Magnetic moments of Eu3FeC3 (P63/m)

The starting structure is that of Ba3FeN3 (P63/m), with Ba replaced by Eu, and N replaced by C.

Method
VASP relaxed the atoms and the lattice in PBE+U, with PBE PAW potentials (C, Fe_pv, Eu), a 520 eV cutoff, Gaussian smearing of 0.1 eV, U = 6 eV on Eu f and 4×4×5 k-points along the computed cell's own vectors. The spins are collinear and spin–orbit coupling is left out, so no moment has an orbital part. An atom's moment is the part within a sphere round it, so the atoms' moments needn't add up to the cell's. In a test, a search of spin orders like the one below ended with antiparallel spins for three in four known antiferromagnets, and with parallel ones for seven in eight ferromagnets.

Computing times, on virtual CPUs of a shared Intel Xeon server
Method | k-points | Work | Runs | Total CPU time
PBE+U (VASP) | 4×4×5 | 1 cell of 14 atoms, relaxed | 7 | 66 h
A total includes any relaxation, mostly from another method's geometry, and further runs for band edges, spin states, other properties or references, whose cells and meshes can differ.

The PBE+U formation energy is against the pure elements, each relaxed by the same method, and has no fitted corrections. In a test on known compounds, such values lay typically 0.05 eV per atom from measured enthalpies, and over 0.18 in one case of ten.

Structure
The crystal is hexagonal, P63/m (No. 176), with a = 7.785 Å, c = 5.266 Å. These and the sites are of the conventional cell, and the computed one has 14 atoms.

Element | Site | Position | Spin moment in PBE+U (μB)
C | 6h | 0.3066, 0.4324, 1/4 | −0.08
Fe | 2c | 1/3, 2/3, 1/4 | 0.07
Eu | 6h | 0.3723, 0.0908, 1/4 | 6.68

Results
Net spin moment of the 14-atom cell: PBE+U gives 42.00 μB
Formation energy: PBE+U gives 0.193 eV/atom
Volume: PBE+U gives 19.75 Å³ per atom

In PBE+U the state given has parallel spins, and no gap or one of under 0.1 eV. Its spins started with sizes of 3 μB on Fe and 7 μB on Eu. The crystal was first relaxed from a start with the spin of Eu opposed to those of the 3d metals, and two other patterns of signs were then tried at that geometry. The first state is the one given. The nearest other had antiparallel spins that cancel, and lay 27 meV per atom of Eu above it. An order that wasn't tried may lie lower. The relaxation kept the symmetry of the atoms and their starting spins. Any distortions of under 0.02 Å were then averaged out.

As the formation energy is positive, the crystal is unstable against its elements in this method.